Relaxed structures: SnGeSb4Se8

Biaxial strain was applied to SnGeSb4Se8 in the (010) plane. Positive strain is tensile. Indices refer to the conventional cell of the ordered crystal (Cm). The atoms and the rest of the lattice relaxed, so that the only stress is the imposed one.

SnGeSb4Se8 (Cm), unstable to distortion according to a learned potential, relaxed in PBEsol (GPAW):
{"group": "Cm", "cell": {"a": 12.76, "b": 5.672, "c": 11.463, "beta": 114.94}, "sites": [["Ge", "2a", 0.0209, 0, 0.0138], ["Sb", "2a", 0.0131, 0.5, 0.2601], ["Sb", "2a", 0.0157, 0.5, 0.7645], ["Sb", "2a", 0.2433, 0.5, 0.1292], ["Sb", "2a", 0.2496, 0.5, 0.635], ["Se", "2a", 0.2371, 0, 0.1014], ["Se", "2a", 0.2395, 0.5, 0.3601], ["Se", "2a", 0.2427, 0.5, 0.8634], ["Se", "2a", 0.2485, 0, 0.6059], ["Se", "2a", 0.4889, 0.5, 0.2419], ["Se", "2a", 0.4916, 0.5, 0.7559], ["Se", "2a", 0.4959, 0, 0.0039], ["Se", "2a", 0.497, 0, 0.5045], ["Sn", "2a", 0.0163, 0, 0.5104]]}

SnGeSb4Se8 (Cm), unstable to distortion according to a learned potential, relaxed in r2SCAN (VASP) (doubtful: this method may have relaxed the cell to another structure than the given one):
{"group": "Cm", "cell": {"a": 13.153, "b": 5.749, "c": 12.007, "beta": 115.06}, "sites": [["Ge", "2a", 0.025, 0, 0.0083], ["Sb", "2a", 0.0139, 0.5, 0.2375], ["Sb", "2a", 0.0174, 0.5, 0.7463], ["Sb", "2a", 0.2506, 0.5, 0.1382], ["Sb", "2a", 0.2589, 0.5, 0.6473], ["Se", "2a", 0.2316, 0, 0.1027], ["Se", "2a", 0.2324, 0.5, 0.3463], ["Se", "2a", 0.237, 0.5, 0.8524], ["Se", "2a", 0.2445, 0, 0.6117], ["Se", "2a", 0.4845, 0.5, 0.2505], ["Se", "2a", 0.4897, 0.5, 0.766], ["Se", "2a", 0.4962, 0, 0.0145], ["Se", "2a", 0.4975, 0, 0.5218], ["Sn", "2a", 0.0208, 0, 0.5068]]}

SnGeSb4Se8 (Cm), -3% biaxial strain in the (010) plane, relaxed in PBEsol (GPAW):
{"group": "Cm", "cell": {"a": 12.378, "b": 5.71, "c": 11.118, "beta": 114.96}, "sites": [["Ge", "2a", 0.015, 0, 0.0112], ["Sb", "2a", 0.007, 0.5, 0.2597], ["Sb", "2a", 0.0135, 0.5, 0.7645], ["Sb", "2a", 0.244, 0.5, 0.1269], ["Sb", "2a", 0.2517, 0.5, 0.6324], ["Se", "2a", 0.2401, 0, 0.104], ["Se", "2a", 0.2428, 0.5, 0.3672], ["Se", "2a", 0.25, 0.5, 0.8717], ["Se", "2a", 0.2521, 0, 0.6102], ["Se", "2a", 0.4888, 0, 0.9973], ["Se", "2a", 0.4899, 0, 0.4982], ["Se", "2a", 0.4941, 0.5, 0.2414], ["Se", "2a", 0.4984, 0.5, 0.757], ["Sn", "2a", 0.0127, 0, 0.5084]]}

SnGeSb4Se8 (Cm), -3% biaxial strain in the (010) plane, relaxed in r2SCAN (VASP) (doubtful: this method may have relaxed the cell to another structure than the given one):
{"group": "Cm", "cell": {"a": 12.753, "b": 5.761, "c": 11.65, "beta": 115.01}, "sites": [["Ge", "2a", 0.0212, 0, 0.0173], ["Sb", "2a", 0.0128, 0.5, 0.2691], ["Sb", "2a", 0.0159, 0.5, 0.7746], ["Sb", "2a", 0.2471, 0.5, 0.1351], ["Sb", "2a", 0.2541, 0.5, 0.6423], ["Se", "2a", 0.2349, 0, 0.1042], ["Se", "2a", 0.2389, 0.5, 0.358], ["Se", "2a", 0.2429, 0.5, 0.8631], ["Se", "2a", 0.2474, 0, 0.6113], ["Se", "2a", 0.4904, 0.5, 0.2372], ["Se", "2a", 0.4924, 0, 0.4852], ["Se", "2a", 0.4928, 0.5, 0.7509], ["Se", "2a", 0.4934, 0, 0.99], ["Sn", "2a", 0.0158, 0, 0.5116]]}

SnGeSb4Se8 (Cm), -1.5% biaxial strain in the (010) plane, relaxed in PBEsol (GPAW):
{"group": "Cm", "cell": {"a": 12.57, "b": 5.689, "c": 11.29, "beta": 114.96}, "sites": [["Ge", "2a", 0.0181, 0, 0.0129], ["Sb", "2a", 0.0102, 0.5, 0.2607], ["Sb", "2a", 0.0146, 0.5, 0.7651], ["Sb", "2a", 0.2435, 0.5, 0.1281], ["Sb", "2a", 0.2507, 0.5, 0.6339], ["Se", "2a", 0.2386, 0, 0.1019], ["Se", "2a", 0.2411, 0.5, 0.3638], ["Se", "2a", 0.2463, 0.5, 0.8677], ["Se", "2a", 0.2504, 0, 0.6072], ["Se", "2a", 0.4913, 0.5, 0.2413], ["Se", "2a", 0.4924, 0, 0.0003], ["Se", "2a", 0.4936, 0, 0.5011], ["Se", "2a", 0.4948, 0.5, 0.7563], ["Sn", "2a", 0.0145, 0, 0.5097]]}

SnGeSb4Se8 (Cm), -1.5% biaxial strain in the (010) plane, relaxed in r2SCAN (VASP) (doubtful: this method may have relaxed the cell to another structure than the given one):
{"group": "Cm", "cell": {"a": 12.95, "b": 5.757, "c": 11.83, "beta": 115.01}, "sites": [["Ge", "2a", 0.0235, 0, 0.0089], ["Sb", "2a", 0.0125, 0.5, 0.2393], ["Sb", "2a", 0.016, 0.5, 0.7473], ["Sb", "2a", 0.2502, 0.5, 0.1366], ["Sb", "2a", 0.2583, 0.5, 0.6454], ["Se", "2a", 0.233, 0, 0.105], ["Se", "2a", 0.2343, 0.5, 0.3496], ["Se", "2a", 0.239, 0.5, 0.8553], ["Se", "2a", 0.2455, 0, 0.6129], ["Se", "2a", 0.4872, 0.5, 0.2489], ["Se", "2a", 0.4923, 0.5, 0.7644], ["Se", "2a", 0.494, 0, 0.0114], ["Se", "2a", 0.4958, 0, 0.5182], ["Sn", "2a", 0.0185, 0, 0.5068]]}

SnGeSb4Se8 (Cm), +1.5% biaxial strain in the (010) plane, relaxed in PBEsol (GPAW):
{"group": "Cm", "cell": {"a": 12.953, "b": 5.658, "c": 11.634, "beta": 114.96}, "sites": [["Ge", "2a", 0.0234, 0, 0.0129], ["Sb", "2a", 0.0155, 0.5, 0.2558], ["Sb", "2a", 0.0166, 0.5, 0.7606], ["Sb", "2a", 0.2437, 0.5, 0.1306], ["Sb", "2a", 0.2493, 0.5, 0.6367], ["Se", "2a", 0.2356, 0, 0.1004], ["Se", "2a", 0.2377, 0.5, 0.3567], ["Se", "2a", 0.2392, 0.5, 0.8598], ["Se", "2a", 0.2467, 0, 0.6057], ["Se", "2a", 0.4865, 0.5, 0.2446], ["Se", "2a", 0.4885, 0.5, 0.7577], ["Se", "2a", 0.4992, 0, 0.0086], ["Se", "2a", 0.4998, 0, 0.5104], ["Sn", "2a", 0.0181, 0, 0.5095]]}

SnGeSb4Se8 (Cm), +1.5% biaxial strain in the (010) plane, relaxed in r2SCAN (VASP) (doubtful: this method may have relaxed the cell to another structure than the given one):
{"group": "Cm", "cell": {"a": 13.345, "b": 5.74, "c": 12.191, "beta": 115.01}, "sites": [["Ge", "2a", 0.0266, 0, 0.0071], ["Sb", "2a", 0.0152, 0.5, 0.2358], ["Sb", "2a", 0.019, 0.5, 0.7462], ["Sb", "2a", 0.2509, 0.5, 0.1393], ["Sb", "2a", 0.2593, 0.5, 0.6496], ["Se", "2a", 0.23, 0, 0.0998], ["Se", "2a", 0.2306, 0.5, 0.3428], ["Se", "2a", 0.2351, 0.5, 0.8501], ["Se", "2a", 0.2434, 0, 0.6109], ["Se", "2a", 0.4818, 0.5, 0.2515], ["Se", "2a", 0.4869, 0.5, 0.7676], ["Se", "2a", 0.4987, 0, 0.017], ["Se", "2a", 0.4997, 0, 0.5261], ["Sn", "2a", 0.0227, 0, 0.5062]]}

SnGeSb4Se8 (Cm), +3% biaxial strain in the (010) plane, relaxed in PBEsol (GPAW):
{"group": "Cm", "cell": {"a": 13.144, "b": 5.649, "c": 11.806, "beta": 114.96}, "sites": [["Ge", "2a", 0.0257, 0, 0.0109], ["Sb", "2a", 0.0171, 0.5, 0.7562], ["Sb", "2a", 0.0172, 0.5, 0.2507], ["Sb", "2a", 0.2448, 0.5, 0.1328], ["Sb", "2a", 0.25, 0.5, 0.6398], ["Se", "2a", 0.0015, 0.5, 0.5164], ["Se", "2a", 0.002, 0.5, 0.0132], ["Se", "2a", 0.2344, 0, 0.0981], ["Se", "2a", 0.2357, 0.5, 0.3534], ["Se", "2a", 0.236, 0.5, 0.857], ["Se", "2a", 0.2454, 0, 0.6053], ["Se", "2a", 0.4842, 0.5, 0.2478], ["Se", "2a", 0.4858, 0.5, 0.761], ["Sn", "2a", 0.0202, 0, 0.5074]]}

SnGeSb4Se8 (Cm), +3% biaxial strain in the (010) plane, relaxed in r2SCAN (VASP) (doubtful: this method may have relaxed the cell to another structure than the given one):
{"group": "Cm", "cell": {"a": 13.542, "b": 5.728, "c": 12.371, "beta": 115.01}, "sites": [["Ge", "2a", 0.0276, 0, 0.007], ["Sb", "2a", 0.0166, 0.5, 0.2344], ["Sb", "2a", 0.0209, 0.5, 0.746], ["Sb", "2a", 0.2505, 0.5, 0.1399], ["Sb", "2a", 0.26, 0.5, 0.652], ["Se", "2a", 0.0009, 0.5, 0.0191], ["Se", "2a", 0.0016, 0.5, 0.5297], ["Se", "2a", 0.2282, 0, 0.0973], ["Se", "2a", 0.2289, 0.5, 0.3395], ["Se", "2a", 0.2338, 0.5, 0.8482], ["Se", "2a", 0.2427, 0, 0.6103], ["Se", "2a", 0.479, 0.5, 0.2519], ["Se", "2a", 0.4843, 0.5, 0.7689], ["Sn", "2a", 0.0252, 0, 0.5057]]}

SnGeSb4Se8 (Cm), +3% biaxial strain in the (010) plane, other dimensions held, relaxed in PBEsol (GPAW):
{"group": "Cm", "cell": {"a": 13.144, "b": 5.671, "c": 11.806, "beta": 114.96}, "sites": [["Ge", "2a", 0.0259, 0, 0.011], ["Sb", "2a", 0.0168, 0.5, 0.7553], ["Sb", "2a", 0.017, 0.5, 0.25], ["Sb", "2a", 0.2451, 0.5, 0.133], ["Sb", "2a", 0.2503, 0.5, 0.6399], ["Se", "2a", 0.0015, 0.5, 0.5164], ["Se", "2a", 0.0021, 0.5, 0.0133], ["Se", "2a", 0.2345, 0, 0.0988], ["Se", "2a", 0.2354, 0.5, 0.3532], ["Se", "2a", 0.2357, 0.5, 0.8567], ["Se", "2a", 0.2454, 0, 0.6058], ["Se", "2a", 0.4843, 0.5, 0.248], ["Se", "2a", 0.4858, 0.5, 0.7612], ["Sn", "2a", 0.0203, 0, 0.5075]]}

SnGeSb4Se8 (Cm), +3% biaxial strain in the (010) plane, other dimensions held, relaxed in r2SCAN (VASP) (doubtful: this method may have relaxed the cell to another structure than the given one):
{"group": "Cm", "cell": {"a": 13.542, "b": 5.75, "c": 12.371, "beta": 115.01}, "sites": [["Ge", "2a", 0.0279, 0, 0.007], ["Sb", "2a", 0.0163, 0.5, 0.2336], ["Sb", "2a", 0.0208, 0.5, 0.7459], ["Sb", "2a", 0.251, 0.5, 0.1401], ["Sb", "2a", 0.2602, 0.5, 0.6522], ["Se", "2a", 0.0006, 0.5, 0.0187], ["Se", "2a", 0.0014, 0.5, 0.5297], ["Se", "2a", 0.2282, 0, 0.0977], ["Se", "2a", 0.2286, 0.5, 0.3391], ["Se", "2a", 0.2338, 0.5, 0.8482], ["Se", "2a", 0.2425, 0, 0.6109], ["Se", "2a", 0.479, 0.5, 0.252], ["Se", "2a", 0.4844, 0.5, 0.7687], ["Sn", "2a", 0.0251, 0, 0.5063]]}
